Relaxed structures: TiPt3S3Se5

In TiPt3S3Se5, one Se atom in 10 (site 5 of 5) was replaced by Te or Bi. All runs used one cell of 24 atoms, in which the atoms and the lattice relaxed.

TiPt3S3Se5 (Cm), relaxed in r2SCAN+D3(BJ)-ATM:
{"group": "Cm", "cell": {"a": 23.444, "b": 3.606, "c": 6.142, "beta": 102.88}, "sites": [["Pt", "2a", 0.0008, 0, 0.027], ["Pt", "2a", 0.2482, 0, 0.245], ["Pt", "2a", 0.2482, 0.5, 0.7443], ["S", "2a", 0.0677, 0, 0.4009], ["S", "2a", 0.1964, 0.5, 0.3672], ["S", "2a", 0.3003, 0.5, 0.1232], ["Se", "2a", 0.0595, 0.5, 0.9002], ["Se", "2a", 0.1865, 0, 0.8558], ["Se", "2a", 0.3098, 0, 0.6329], ["Se", "2a", 0.4317, 0, 0.1136], ["Se", "2a", 0.4449, 0.5, 0.6275], ["Ti", "2a", 0.0063, 0.5, 0.4622]]}

Te substituting for Se (site 5 of 5) in TiPt3S3Se5 (Cm), 1 in 10, relaxed in r2SCAN+D3(BJ):
24
Lattice="1.7834 -3.6221 -5.9028 -1.7833 -3.6221 5.9028 -10.0917 1.8112 -5.7371" pbc="T T T"
Pt -8.35 -1.811 -11.493
Pt -3.707 -3.622 -7.285
Se -8.286 -1.809 -7.305
S -2.877 -1.817 -5.981
Se -5.715 -3.622 -5.757
Pt -10.117 -1.811 -5.581
Pt -4.59 -5.413 -4.369
Pt -4.59 -1.831 -4.369
Se -8.885 -3.63 -4.271
S -0.284 -3.624 -4.33
Se -8.881 0.008 -4.273
Se -3.539 -3.622 -2.99
Te -3.359 0 -2.928
S -6.307 -5.435 -2.722
S -6.308 -1.808 -2.723
Pt -5.479 -3.622 -1.4
Se -10.076 -1.813 -1.4
Se -0.996 -5.424 -1.274
Se -0.997 -1.82 -1.274
S -4.66 -1.805 -0.078
Se -7.406 -3.622 0.183
S -2.056 -3.621 1.568
Ti -0.928 -5.437 2.65
Ti -0.923 -1.807 2.653

Te substituting for Se (site 5 of 5) in TiPt3S3Se5 (Cm), 1 in 10, relaxed in rVV10 (doubtful: it relaxed to a cell whose proportions differ from the given one's by over 8%):
24
Lattice="1.8143 -3.7008 -6.0356 -1.8143 -3.7009 6.0356 -9.9128 1.8504 -5.7593" pbc="T T T"
Pt -8.133 -1.85 -11.642
Pt -3.608 -3.701 -7.393
Se -8.068 -1.85 -7.377
S -2.771 -1.857 -6.063
Se -5.654 -3.701 -5.832
Pt -9.932 -1.851 -5.596
Pt -4.507 -5.532 -4.414
S -0.27 -3.703 -4.403
Pt -4.507 -1.87 -4.414
Se -8.673 -3.708 -4.245
Se -8.67 0.008 -4.249
Se -3.425 -3.701 -3.002
Te -3.248 0 -2.936
S -6.243 -5.553 -2.723
S -6.244 -1.848 -2.723
Pt -5.408 -3.701 -1.375
Se -1 -5.541 -1.318
Se -9.888 -1.851 -1.341
Se -0.999 -1.861 -1.319
S -4.585 -1.843 -0.027
Se -7.378 -3.701 0.239
S -2.071 -3.699 1.626
Ti -0.932 -5.557 2.688
Ti -0.926 -1.845 2.692

Te substituting for Se (site 5 of 5) in TiPt3S3Se5 (Cm), 1 in 10, relaxed in r2SCAN+D3(BJ)-ATM:
24
Lattice="1.7917 -3.6231 -5.9024 -1.7916 -3.6232 5.9025 -10.2816 1.8118 -5.7801" pbc="T T T"
Pt -3.793 -3.623 -7.309
Se -8.473 -1.81 -7.341
S -2.963 -1.817 -6.003
Se -5.807 -3.623 -5.782
Pt 1.747 -3.623 -5.754
Pt -10.311 -1.811 -5.624
Pt -4.68 -5.415 -4.392
Pt -4.681 -1.831 -4.393
Se -9.077 -3.63 -4.312
S -0.282 -3.625 -4.328
Se -9.074 0.008 -4.313
Se -3.631 -3.623 -3.012
Te -3.448 0 -2.95
S -6.4 -5.437 -2.749
S -6.401 -1.809 -2.749
Pt -5.573 -3.623 -1.424
Se -10.272 -1.813 -1.437
Se -0.999 -5.427 -1.273
Se -1 -1.82 -1.273
S -4.754 -1.805 -0.101
Se -7.506 -3.623 0.158
S -2.063 -3.622 1.57
Ti -0.934 -5.438 2.653
Ti -0.93 -1.808 2.656

Te substituting for Se (site 5 of 5) in TiPt3S3Se5 (Cm), 1 in 10, relaxed in HSE06+D3(BJ):
24
Lattice="1.7313 -3.5839 -5.8447 -1.7426 -3.5917 5.846 -9.5477 1.7792 -5.5975" pbc="T T T"
Pt -7.847 -1.798 -11.296
Pt -3.486 -3.589 -7.168
Se -7.77 -1.809 -7.177
S -2.653 -1.803 -5.887
Se -5.457 -3.595 -5.646
Pt -9.557 -1.804 -5.438
Pt -4.344 -5.368 -4.279
S -0.32 -3.592 -4.293
Pt -4.341 -1.823 -4.279
Se -8.338 -3.608 -4.133
Se -8.335 0.005 -4.143
Se -3.288 -3.595 -2.918
Te -3.11 -0.009 -2.858
S -6.04 -5.388 -2.639
S -6.039 -1.797 -2.639
Se -0.992 -5.367 -1.251
Pt -5.207 -3.594 -1.341
Se -9.52 -1.82 -1.325
Se -0.986 -1.803 -1.255
S -4.388 -1.796 -0.042
Se -7.1 -3.599 0.234
S -2.039 -3.589 1.544
Ti -0.914 -5.401 2.61
Ti -0.904 -1.799 2.62

Bi substituting for Se (site 5 of 5) in TiPt3S3Se5 (Cm), 1 in 10, relaxed in r2SCAN+D3(BJ):
24
Lattice="1.8427 -3.6315 -5.9232 -1.838 -3.6285 5.9228 -9.7805 1.8208 -5.571" pbc="T T T"
Pt -7.992 -1.807 -11.303
Se -8.009 -1.814 -7.089
S -2.695 -1.828 -5.941
Se -5.659 -3.629 -5.779
S -0.237 -3.633 -4.317
Pt -4.404 -1.853 -4.346
Se -8.6 -3.626 -4.056
Se -8.6 0.014 -4.064
Se -3.375 -3.628 -2.944
Bi -3.087 0.004 -2.816
S -6.091 -5.46 -2.689
S -6.093 -1.797 -2.687
Pt -5.314 -3.628 -1.351
Se -0.998 -5.455 -1.264
Se -0.979 -1.804 -1.271
Pt -5.347 0.002 -1.319
Se -9.821 -1.799 -1.17
S -4.534 -1.798 -0.019
Pt -0.073 -3.63 0.219
Se -7.226 -3.629 0.254
S -2.093 -3.629 1.635
Pt -6.243 -1.773 1.577
Ti -0.951 -5.455 2.685
Ti -0.948 -1.804 2.693

Bi substituting for Se (site 5 of 5) in TiPt3S3Se5 (Cm), 1 in 10, relaxed in rVV10 (doubtful: it relaxed to a cell whose proportions differ from the given one's by over 8%):
24
Lattice="1.8665 -3.7011 -6.0505 -1.8613 -3.6975 6.0499 -9.8266 1.8561 -5.6661" pbc="T T T"
Pt -7.997 -1.841 -11.51
Se -8.001 -1.85 -7.232
S -2.708 -1.864 -6.056
Se -5.73 -3.701 -5.899
Pt -9.876 -1.842 -5.434
S -0.232 -3.703 -4.388
Pt -4.447 -1.886 -4.43
Se -8.6 -3.694 -4.093
Se -8.599 0.016 -4.106
Se -3.38 -3.697 -2.997
Bi -3.082 0.004 -2.86
S -6.152 -5.563 -2.732
S -6.156 -1.833 -2.73
Pt -5.363 -3.697 -1.368
Se -0.99 -5.555 -1.298
Se -0.966 -1.842 -1.308
Pt -5.398 0.002 -1.337
Se -9.843 -1.829 -1.183
S -4.57 -1.832 -0.006
Se -7.323 -3.698 0.264
Pt -6.31 -1.81 1.62
S -2.103 -3.697 1.684
Ti -0.951 -5.561 2.72
Ti -0.947 -1.836 2.73

Bi substituting for Se (site 5 of 5) in TiPt3S3Se5 (Cm), 1 in 10, relaxed in r2SCAN+D3(BJ)-ATM:
24
Lattice="1.8613 -3.6356 -5.9247 -1.8559 -3.6335 5.925 -9.8821 1.8245 -5.5744" pbc="T T T"
Se -8.115 -1.815 -7.084
S -2.727 -1.829 -5.944
Se -5.697 -3.633 -5.784
Pt 1.796 -3.632 -5.734
Pt -4.438 -1.855 -4.35
S -0.23 -3.638 -4.318
Se -8.715 -3.628 -4.056
Se -8.715 0.016 -4.063
Se -3.417 -3.631 -2.945
Bi -3.128 0.006 -2.815
S -6.13 -5.467 -2.696
S -6.133 -1.799 -2.695
Pt -5.36 -3.632 -1.355
Se -1.006 -5.463 -1.264
Se -0.988 -1.805 -1.272
Pt -5.392 0.002 -1.322
Se -9.942 -1.801 -1.164
S -4.585 -1.8 -0.02
Se -7.277 -3.633 0.25
Pt -0.087 -3.633 0.22
S -2.107 -3.634 1.637
Pt -6.295 -1.774 1.574
Ti -0.965 -5.462 2.689
Ti -0.964 -1.808 2.698

Bi substituting for Se (site 5 of 5) in TiPt3S3Se5 (Cm), 1 in 10, relaxed in HSE06+D3(BJ):
24
Lattice="1.7722 -3.5696 -5.8748 -1.7877 -3.5755 5.8736 -9.3853 1.7644 -5.5035" pbc="T T T"
Pt -7.636 -1.813 -11.179
Pt -3.397 -3.577 -7.166
Se -7.616 -1.814 -7.027
S -2.563 -1.807 -5.88
Se -5.524 -3.571 -5.734
Pt -9.418 -1.816 -5.276
Pt -4.27 -5.317 -4.307
S -0.28 -3.58 -4.281
Pt -4.263 -1.838 -4.306
Se -8.189 -3.615 -3.972
Se -8.169 -0.022 -3.991
Se -3.204 -3.582 -2.898
Bi -2.945 -0.013 -2.773
S -5.932 -5.374 -2.647
S -5.926 -1.782 -2.644
Pt -5.132 -3.58 -1.327
Se -0.941 -1.787 -1.261
Se -0.97 -5.364 -1.244
Se -9.388 -1.815 -1.162
S -4.343 -1.783 -0.005
Se -7.025 -3.577 0.256
S -2.064 -3.568 1.602
Ti -0.932 -5.364 2.633
Ti -0.905 -1.78 2.661
